CdNi2GeO5 (P4/nmm)

The starting structure is that of Cd3SiO5 (P4/nmm), with the Cd on one of its sites replaced by Ni, and Si replaced by Ge.

VASP relaxed the atoms and the lattice in PBE+U, with PBE PAW potentials (O, Ni_pv, Ge_d, Cd), a 520 eV cutoff, Gaussian smearing of 0.05 eV, U = 6.2 eV on Ni d and 4×4×5 k-points along the computed cell's own vectors. r2SCAN was run once at that geometry, with no U, from the same starting spins. The spins are collinear and spin–orbit coupling is left out, so no moment has an orbital part. An atom's moment is the part within a sphere round it, so the atoms' moments needn't add up to the cell's. In a test, such moments on V to Ni lay typically 0.2 to 0.4 μB from measured ordered moments. In a test, a search of spin orders like the one below ended with antiparallel spins for three in four known antiferromagnets, and with parallel ones for seven in eight ferromagnets.

Computing times, on virtual CPUs of a shared server
Method | k-points | Work | Runs | Total CPU time
PBE+U (VASP) | 4×4×5 | 1 cell of 18 atoms, relaxed | 6 | 2.4 h
r2SCAN (VASP) | 4×4×5 | 1 cell of 18 atoms, fixed geometry | 1 | 44 min
A total includes any relaxation, mostly from another method's geometry, and further runs for band edges, spin states, other properties or references, whose cells and meshes can differ.

A machine-learned potential finds that the relaxed structure, once disturbed, distorts and gains about 22 meV per atom or more. The PBE+U formation energy is against the pure elements, each relaxed by the same method but with no U on Ni. It includes the fitted corrections of Wang et al. (2021) that the Materials Project uses: −0.687 eV for each O and −2.541 eV for each Ni. In a test on known compounds, such values lay typically 0.05 eV per atom from measured enthalpies, and over 0.18 in one case of ten. It doesn't show whether the crystal is stable against other compounds.

Property | Method and value
Net spin moment of the 18-atom cell | PBE+U gives 0.00 μB, r2SCAN gives 0.00 μB
Formation energy | PBE+U gives −1.456 eV/atom
Volume | PBE+U gives 12.10 Å³ per atom

In PBE+U the state given has antiparallel spins that cancel, and a gap at the computed k-points. Its spins started with sizes of 3 μB on Ni. The crystal was first relaxed from a start with parallel spins, and two other patterns of signs were then tried at that geometry. The lower lay 16 meV per atom of Ni below the first state, so it was relaxed in its turn and is the one given. The first had parallel spins, with a net moment of 8.00 μB for this cell. An order that wasn't tried may lie lower. The relaxation kept the symmetry of the atoms and their starting spins. Any distortions of under 0.02 Å were then averaged out.

The crystal is tetragonal (P4/nmm). Its 18-atom cell in fractional coordinates:
a, b, c = 6.663, 6.663, 4.905 Å; α, β, γ = 90°, 90°, 90°
O 0 0.5 0.389
O 0.5 0 0.611
O 0.3027 0.5 0.7566
O 0.6973 0.5 0.7566
O 0 0.1973 0.7566
O 0 0.8027 0.7566
O 0.5 0.3027 0.2434
O 0.1973 0 0.2434
O 0.5 0.6973 0.2434
O 0.8027 0 0.2434
Ni 0.25 0.25 0.5
Ni 0.25 0.75 0.5
Ni 0.75 0.25 0.5
Ni 0.75 0.75 0.5
Ge 0 0 0
Ge 0.5 0.5 0
Cd 0 0.5 0.9615
Cd 0.5 0 0.0385

Spin moments in μB, in the same order of atoms:
PBE+U: 0.00 0.00 0.03 −0.03 0.00 0.00 0.00 0.03 0.00 −0.03 1.79 1.79 −1.79 −1.79 0.00 0.00 0.00 0.00
r2SCAN: 0.00 0.00 0.06 −0.06 0.00 0.00 0.00 0.06 0.00 −0.06 1.66 1.66 −1.66 −1.66 0.00 0.00 0.00 0.00